Relaxed structures: La2Pd3IrGe4

In La2Pd3IrGe4, every Ge atom was replaced by Si, Ga, Sn or Pb. Each began in the structure of La2Pd3IrGe4, and the atoms and the lattice relaxed within its symmetry.

La2Pd3IrSi4 (P4mm), held on the lattice of La2Pd3IrGe4, relaxed in PBE (VASP):
{"group": "P4mm", "cell": {"a": 4.419, "c": 10.072}, "sites": [["Ir", "1b", 0.5, 0.5, 0.6197], ["La", "1a", 0, 0, 0.7428], ["La", "1b", 0.5, 0.5, 0.2609], ["Pd", "1a", 0, 0, 0.3805], ["Pd", "2c", 0, 0.5, 0.999], ["Si", "1a", 0, 0, 0.123], ["Si", "1b", 0.5, 0.5, 0.8648], ["Si", "2c", 0, 0.5, 0.5052]]}
